Relaxed structures: CdZnS2

In CdZnS2, every S atom was replaced by O, Se or Te. Each began in the structure of CdZnS2, and the atoms and the lattice relaxed within its symmetry.

CdZnS2 (P3m1), relaxed in r2SCAN (VASP):
{"group": "P3m1", "cell": {"a": 3.968, "c": 26.346}, "sites": [["Cd", "1a", 0, 0, 0.6337], ["Cd", "1c", "2/3", "1/3", 0.2491], ["Cd", "1c", "2/3", "1/3", 0.499], ["Cd", "1c", "2/3", "1/3", 0.9993], ["S", "1a", 0, 0, 0.2107], ["S", "1a", 0, 0, 0.4607], ["S", "1a", 0, 0, 0.73], ["S", "1a", 0, 0, 0.9609], ["S", "1c", "2/3", "1/3", 0.0956], ["S", "1c", "2/3", "1/3", 0.3454], ["S", "1c", "2/3", "1/3", 0.595], ["S", "1c", "2/3", "1/3", 0.8459], ["Zn", "1a", 0, 0, 0.1224], ["Zn", "1a", 0, 0, 0.3723], ["Zn", "1a", 0, 0, 0.8726], ["Zn", "1c", "2/3", "1/3", 0.7573]]}

CdZnS2 (P3m1), relaxed in LDA (SIESTA):
{"group": "P3m1", "cell": {"a": 3.915, "c": 25.977}, "sites": [["Cd", "1a", 0, 0, 0.6332], ["Cd", "1c", "2/3", "1/3", 0.2494], ["Cd", "1c", "2/3", "1/3", 0.4993], ["Cd", "1c", "2/3", "1/3", 0.9994], ["S", "1a", 0, 0, 0.2114], ["S", "1a", 0, 0, 0.4614], ["S", "1a", 0, 0, 0.7292], ["S", "1a", 0, 0, 0.9615], ["S", "1c", "2/3", "1/3", 0.0954], ["S", "1c", "2/3", "1/3", 0.3454], ["S", "1c", "2/3", "1/3", 0.5949], ["S", "1c", "2/3", "1/3", 0.8457], ["Zn", "1a", 0, 0, 0.1224], ["Zn", "1a", 0, 0, 0.3724], ["Zn", "1a", 0, 0, 0.8725], ["Zn", "1c", "2/3", "1/3", 0.7564]]}

CdZnO2 (P3m1), relaxed in r2SCAN (VASP):
{"group": "P3m1", "cell": {"a": 3.393, "c": 22.568}, "sites": [["Cd", "1a", 0, 0, 0.6365], ["Cd", "1c", "2/3", "1/3", 0.2488], ["Cd", "1c", "2/3", "1/3", 0.4985], ["Cd", "1c", "2/3", "1/3", 0.9987], ["O", "1a", 0, 0, 0.2081], ["O", "1a", 0, 0, 0.4577], ["O", "1a", 0, 0, 0.7344], ["O", "1a", 0, 0, 0.9576], ["O", "1c", "2/3", "1/3", 0.0967], ["O", "1c", "2/3", "1/3", 0.3466], ["O", "1c", "2/3", "1/3", 0.5953], ["O", "1c", "2/3", "1/3", 0.8464], ["Zn", "1a", 0, 0, 0.1221], ["Zn", "1a", 0, 0, 0.3717], ["Zn", "1a", 0, 0, 0.8715], ["Zn", "1c", "2/3", "1/3", 0.7597]]}

CdZnO2 (P3m1), relaxed in PBEsol (VASP):
{"group": "P3m1", "cell": {"a": 3.382, "c": 22.525}, "sites": [["Cd", "1a", 0, 0, 0.6366], ["Cd", "1c", "2/3", "1/3", 0.2488], ["Cd", "1c", "2/3", "1/3", 0.4988], ["Cd", "1c", "2/3", "1/3", 0.9988], ["O", "1a", 0, 0, 0.2078], ["O", "1a", 0, 0, 0.4578], ["O", "1a", 0, 0, 0.7344], ["O", "1a", 0, 0, 0.9578], ["O", "1c", "2/3", "1/3", 0.0964], ["O", "1c", "2/3", "1/3", 0.3464], ["O", "1c", "2/3", "1/3", 0.5953], ["O", "1c", "2/3", "1/3", 0.8466], ["Zn", "1a", 0, 0, 0.1216], ["Zn", "1a", 0, 0, 0.3717], ["Zn", "1a", 0, 0, 0.8716], ["Zn", "1c", "2/3", "1/3", 0.7596]]}

CdZnSe2 (P3m1), relaxed in r2SCAN (VASP):
{"group": "P3m1", "cell": {"a": 4.158, "c": 27.576}, "sites": [["Cd", "1a", 0, 0, 0.6326], ["Cd", "1c", "2/3", "1/3", 0.2495], ["Cd", "1c", "2/3", "1/3", 0.499], ["Cd", "1c", "2/3", "1/3", 0.9995], ["Se", "1a", 0, 0, 0.2117], ["Se", "1a", 0, 0, 0.4615], ["Se", "1a", 0, 0, 0.7286], ["Se", "1a", 0, 0, 0.9616], ["Se", "1c", "2/3", "1/3", 0.0957], ["Se", "1c", "2/3", "1/3", 0.3456], ["Se", "1c", "2/3", "1/3", 0.5946], ["Se", "1c", "2/3", "1/3", 0.8453], ["Zn", "1a", 0, 0, 0.123], ["Zn", "1a", 0, 0, 0.3728], ["Zn", "1a", 0, 0, 0.8728], ["Zn", "1c", "2/3", "1/3", 0.756]]}

CdZnSe2 (P3m1), relaxed in PBEsol (VASP):
{"group": "P3m1", "cell": {"a": 4.132, "c": 27.379}, "sites": [["Cd", "1a", 0, 0, 0.6327], ["Cd", "1c", "2/3", "1/3", 0.2495], ["Cd", "1c", "2/3", "1/3", 0.4992], ["Cd", "1c", "2/3", "1/3", 0.9995], ["Se", "1a", 0, 0, 0.2117], ["Se", "1a", 0, 0, 0.4616], ["Se", "1a", 0, 0, 0.7288], ["Se", "1a", 0, 0, 0.9618], ["Se", "1c", "2/3", "1/3", 0.0956], ["Se", "1c", "2/3", "1/3", 0.3455], ["Se", "1c", "2/3", "1/3", 0.5948], ["Se", "1c", "2/3", "1/3", 0.8456], ["Zn", "1a", 0, 0, 0.1225], ["Zn", "1a", 0, 0, 0.3725], ["Zn", "1a", 0, 0, 0.8726], ["Zn", "1c", "2/3", "1/3", 0.7561]]}

CdZnTe2 (P3m1), relaxed in r2SCAN (VASP):
{"group": "P3m1", "cell": {"a": 4.462, "c": 29.602}, "sites": [["Cd", "1a", 0, 0, 0.6318], ["Cd", "1c", "2/3", "1/3", 0.2496], ["Cd", "1c", "2/3", "1/3", 0.4994], ["Cd", "1c", "2/3", "1/3", 0.9996], ["Te", "1a", 0, 0, 0.2125], ["Te", "1a", 0, 0, 0.4625], ["Te", "1a", 0, 0, 0.7274], ["Te", "1a", 0, 0, 0.9626], ["Te", "1c", "2/3", "1/3", 0.0952], ["Te", "1c", "2/3", "1/3", 0.3451], ["Te", "1c", "2/3", "1/3", 0.5948], ["Te", "1c", "2/3", "1/3", 0.8453], ["Zn", "1a", 0, 0, 0.1228], ["Zn", "1a", 0, 0, 0.3728], ["Zn", "1a", 0, 0, 0.873], ["Zn", "1c", "2/3", "1/3", 0.7555]]}

CdZnTe2 (P3m1), relaxed in PBEsol (VASP):
{"group": "P3m1", "cell": {"a": 4.425, "c": 29.321}, "sites": [["Cd", "1a", 0, 0, 0.6316], ["Cd", "1c", "2/3", "1/3", 0.2497], ["Cd", "1c", "2/3", "1/3", 0.4995], ["Cd", "1c", "2/3", "1/3", 0.9998], ["Te", "1a", 0, 0, 0.2127], ["Te", "1a", 0, 0, 0.4627], ["Te", "1a", 0, 0, 0.7272], ["Te", "1a", 0, 0, 0.9628], ["Te", "1c", "2/3", "1/3", 0.0953], ["Te", "1c", "2/3", "1/3", 0.3453], ["Te", "1c", "2/3", "1/3", 0.5947], ["Te", "1c", "2/3", "1/3", 0.8452], ["Zn", "1a", 0, 0, 0.1229], ["Zn", "1a", 0, 0, 0.3728], ["Zn", "1a", 0, 0, 0.873], ["Zn", "1c", "2/3", "1/3", 0.755]]}

CdZnTe2 (P3m1), relaxed in LDA (SIESTA):
{"group": "P3m1", "cell": {"a": 4.413, "c": 29.136}, "sites": [["Cd", "1a", 0, 0, 0.631], ["Cd", "1c", "2/3", "1/3", 0.2497], ["Cd", "1c", "2/3", "1/3", 0.4995], ["Cd", "1c", "2/3", "1/3", 0.9997], ["Te", "1a", 0, 0, 0.2133], ["Te", "1a", 0, 0, 0.4633], ["Te", "1a", 0, 0, 0.7266], ["Te", "1a", 0, 0, 0.9634], ["Te", "1c", "2/3", "1/3", 0.0952], ["Te", "1c", "2/3", "1/3", 0.3452], ["Te", "1c", "2/3", "1/3", 0.5948], ["Te", "1c", "2/3", "1/3", 0.8452], ["Zn", "1a", 0, 0, 0.1228], ["Zn", "1a", 0, 0, 0.3728], ["Zn", "1a", 0, 0, 0.873], ["Zn", "1c", "2/3", "1/3", 0.7544]]}

CdZnSe2 (P3m1), held on the lattice of CdZnS2, relaxed in r2SCAN (VASP):
{"group": "P3m1", "cell": {"a": 3.968, "c": 26.346}, "sites": [["Cd", "1a", 0, 0, 0.6345], ["Cd", "1c", "2/3", "1/3", 0.0004], ["Cd", "1c", "2/3", "1/3", 0.2502], ["Cd", "1c", "2/3", "1/3", 0.4998], ["Se", "1a", 0, 0, 0.2106], ["Se", "1a", 0, 0, 0.4604], ["Se", "1a", 0, 0, 0.7301], ["Se", "1a", 0, 0, 0.9607], ["Se", "1c", "2/3", "1/3", 0.096], ["Se", "1c", "2/3", "1/3", 0.3459], ["Se", "1c", "2/3", "1/3", 0.5949], ["Se", "1c", "2/3", "1/3", 0.8458], ["Zn", "1a", 0, 0, 0.1215], ["Zn", "1a", 0, 0, 0.3714], ["Zn", "1a", 0, 0, 0.8717], ["Zn", "1c", "2/3", "1/3", 0.7562]]}

CdZnSe2 (P3m1), held on the lattice of CdZnS2, relaxed in PBEsol (VASP):
{"group": "P3m1", "cell": {"a": 3.94, "c": 26.144}, "sites": [["Cd", "1a", 0, 0, 0.6346], ["Cd", "1c", "2/3", "1/3", 0.0005], ["Cd", "1c", "2/3", "1/3", 0.2503], ["Cd", "1c", "2/3", "1/3", 0.4999], ["Se", "1a", 0, 0, 0.2106], ["Se", "1a", 0, 0, 0.4604], ["Se", "1a", 0, 0, 0.7302], ["Se", "1a", 0, 0, 0.9608], ["Se", "1c", "2/3", "1/3", 0.0961], ["Se", "1c", "2/3", "1/3", 0.3459], ["Se", "1c", "2/3", "1/3", 0.5949], ["Se", "1c", "2/3", "1/3", 0.8459], ["Zn", "1a", 0, 0, 0.1213], ["Zn", "1a", 0, 0, 0.3711], ["Zn", "1a", 0, 0, 0.8716], ["Zn", "1c", "2/3", "1/3", 0.756]]}
